Relaxed structures: AlPS2Se2

In AlPS2Se2, every S atom was replaced by O or Te. Each began in the structure of AlPS2Se2, and the atoms and the lattice relaxed within its symmetry.

AlPS2Se2 (P1), relaxed in HSE06 (our DFT code):
6
Lattice="5.8099 -0.0045 -0.0174 -0.0319 5.8215 -0.0045 -2.7801 -2.7848 4.4716" pbc="T T T"
Al -0.031 5.817 -0.005
Se 1.32 1.692 1.091
S 4.56 4.258 1.114
P -0.034 3.017 2.226
S -1.269 1.8 3.323
Se 1.346 -1.468 3.365

AlPS2Se2 (P1), relaxed in AM05 (VASP):
6
Lattice="5.7945 -0.0052 -0.014 -0.0325 5.8092 -0.0087 -2.7698 -2.7819 4.4403" pbc="T T T"
Al -0.028 5.804 -0.008
Se 1.345 1.699 1.066
S 4.527 4.25 1.109
P -0.039 3.007 2.208
S -1.265 1.766 3.294
Se 1.338 -1.449 3.358

AlPS2Se2 (P1), relaxed in MS-PBEl (VASP):
6
Lattice="5.9443 -0.0034 -0.0144 -0.0314 5.9598 -0.0025 -2.8427 -2.8501 4.4744" pbc="T T T"
Al -0.031 5.953 -0.002
Se 1.299 1.726 1.091
S 4.713 4.367 1.124
P -0.037 3.093 2.23
S -1.299 1.894 3.326
Se 1.39 -1.551 3.366

AlPS2Se2 (P1), relaxed in r2SCAN+D3(BJ) (GPAW):
6
Lattice="5.6567 -0.0031 -0.0276 -0.0298 5.6641 -0.0136 -2.7152 -2.7172 4.5058" pbc="T T T"
Al -0.027 5.653 -0.014
Se 1.352 1.654 1.085
S 4.367 4.149 1.108
P -0.043 2.93 2.234
S -1.236 1.672 3.341
Se 1.306 -1.365 3.387

AlPO2Se2 (P1), relaxed in PBEsol (our DFT code):
6
Lattice="5.5463 -0.271 0.1987 -0.297 5.6256 0.1812 -2.3604 -2.4196 3.8586" pbc="T T T"
Se 1.141 1.538 1.197
O 4.724 3.753 1.272
P -0.229 3.007 2.092
O -1.421 2.42 2.888
Se 1.46 -1.451 3.192
Al 2.857 2.735 4.185

AlPO2Se2 (P1), relaxed in r2SCAN (our DFT code):
6
Lattice="5.6032 -0.2809 0.2293 -0.3072 5.6854 0.2097 -2.3585 -2.4209 3.8431" pbc="T T T"
O -0.788 4.078 1.1
Se 1.093 1.549 1.217
P -0.222 3.054 2.112
O -1.416 2.509 2.916
Se 1.509 -1.501 3.176
Al 2.904 2.784 4.228

AlPO2Se2 (P1), relaxed in AM05 (VASP):
6
Lattice="5.6246 -0.2397 0.2096 -0.2655 5.7037 0.1847 -2.4021 -2.4663 3.8747" pbc="T T T"
O -0.746 4.084 1.071
Se 1.121 1.538 1.224
P -0.204 3.054 2.104
O -1.423 2.511 2.887
Se 1.459 -1.509 3.219
Al 2.926 2.798 4.216

AlPO2Se2 (P1), relaxed in MS-PBEl (VASP):
6
Lattice="5.7092 -0.2481 0.2379 -0.2742 5.7913 0.2095 -2.4156 -2.484 3.8683" pbc="T T T"
O -0.726 4.162 1.105
Se 1.085 1.571 1.226
P -0.203 3.115 2.126
O -1.421 2.595 2.923
Se 1.515 -1.572 3.208
Al 2.991 2.856 4.267

AlPO2Se2 (P1), relaxed in r2SCAN+D3(BJ) (GPAW):
6
Lattice="5.51 -0.3139 0.2232 -0.3401 5.5988 0.2067 -2.3067 -2.3697 3.8503" pbc="T T T"
Se 1.113 1.55 1.191
O 4.64 3.703 1.342
P -0.241 2.999 2.114
O -1.411 2.407 2.938
Se 1.513 -1.441 3.16
Al 2.826 2.718 4.228

AlPTe2Se2 (P1), relaxed in PBEsol (our DFT code):
6
Lattice="5.7909 -0.0114 -0.1882 -0.0401 5.8471 -0.1678 -2.8863 -2.9119 5.1897" pbc="T T T"
Al 5.685 0.151 -0.166
Te 4.136 4.132 0.789
Se 1.41 1.586 1.244
P 0.093 2.998 2.4
Se 1.32 -1.354 3.744
Te -1.261 1.51 3.875

AlPTe2Se2 (P1), relaxed in r2SCAN (our DFT code):
6
Lattice="6.1175 -0.0338 -0.1912 -0.0649 6.1536 -0.1862 -3.0448 -3.0732 5.0705" pbc="T T T"
Al 6.034 0.114 -0.186
Te 4.524 4.404 0.827
Se 1.34 1.705 1.176
P 0.045 3.119 2.337
Se 1.424 -1.614 3.627
Te -1.395 1.676 3.746

AlPTe2Se2 (P1), relaxed in AM05 (VASP):
6
Lattice="5.9783 -0.0342 -0.2234 -0.0627 6.0551 -0.1683 -2.9989 -3.0078 5.1382" pbc="T T T"
Al 5.87 0.114 -0.202
Te 4.318 4.277 0.75
Se 1.343 1.646 1.241
P 0.048 3.099 2.363
Se 1.391 -1.502 3.636
Te -1.326 1.656 3.855

AlPTe2Se2 (P1), relaxed in MS-PBEl (VASP):
6
Lattice="6.2973 -0.0354 -0.2172 -0.0665 6.3623 -0.1904 -3.1559 -3.1819 5.0576" pbc="T T T"
Al 6.21 0.106 -0.207
Te 4.716 4.557 0.784
Se 1.293 1.764 1.171
P 0.022 3.219 2.319
Se 1.468 -1.751 3.582
Te -1.438 1.815 3.75

AlPTe2Se2 (P1), relaxed in r2SCAN+D3(BJ) (GPAW):
6
Lattice="5.9446 -0.0209 -0.1753 -0.051 5.9708 -0.17 -2.9505 -2.9734 5.1026" pbc="T T T"
Al 5.859 0.134 -0.168
Te 4.339 4.265 0.851
Se 1.377 1.648 1.199
P 0.067 3.042 2.368
Se 1.376 -1.478 3.669
Te -1.329 1.574 3.785
